Pt4S3Se2Te3 (P3m1)

Pt4S3Se2Te3 was modelled from Mo4S3Se2Te3 (P3m1; itself made from MoS2 by substitution) by replacing Mo by Pt.

How was it computed?
Structure relaxed by PBE+D3(BJ) in the program GPAW.

Computing times, on virtual CPUs of a shared server
Method | k-points | One run
PBE+D3(BJ) (GPAW) | 10×10×1 | 64 s on 8 CPUs
r2SCAN (VASP) | 10×10×1 | not given
One run is the wall time to compute the 12-atom cell from scratch, at fixed geometry with those k-points, plus any analysis of its bands, orbitals and charges, which differs between methods.

The cell's proportions changed by 27% as it relaxed. A machine-learned potential finds that this structure, once disturbed, distorts and gains at least 162 meV per atom. The density of states is a broadened average over interpolated bands, and can be 20% or more from the value at the Fermi level itself. The formation energy's elemental references include the S8 molecule.

Where are the atoms?
data_Pt4S3Se2Te3
_symmetry_space_group_name_H-M 'P3m1'
_symmetry_Int_Tables_number 156
_cell_length_a 3.605
_cell_length_b 3.605
_cell_length_c 21.98
_cell_angle_alpha 90
_cell_angle_beta 90
_cell_angle_gamma 120
loop_
_atom_site_label
_atom_site_fract_x
_atom_site_fract_y
_atom_site_fract_z
S1 0.6667 0.3333 0.3067
S2 0.3333 0.6667 0.0659
S3 0.3333 0.6667 0.5526
Se1 0.3333 0.6667 0.1956
Se2 0.3333 0.6667 0.6838
Pt1 0.6667 0.3333 0.1293
Pt2 0.3333 0.6667 0.3677
Pt3 0.6667 0.3333 0.6169
Pt4 0.3333 0.6667 0.8787
Te1 0.6667 0.3333 0.445
Te2 0.6667 0.3333 0.8007
Te3 0.6667 0.3333 0.9571

What does the calculation predict?
Property | PBE+D3(BJ)
Formation energy (eV/atom) | −0.002
Volume per atom (Å³) | 20.62
Density of states within 0.4 eV of E_F (states/eV per atom) | 0.56

It has no band gap in PBE+D3(BJ), and the states at the Fermi level are mainly Pt d and S p.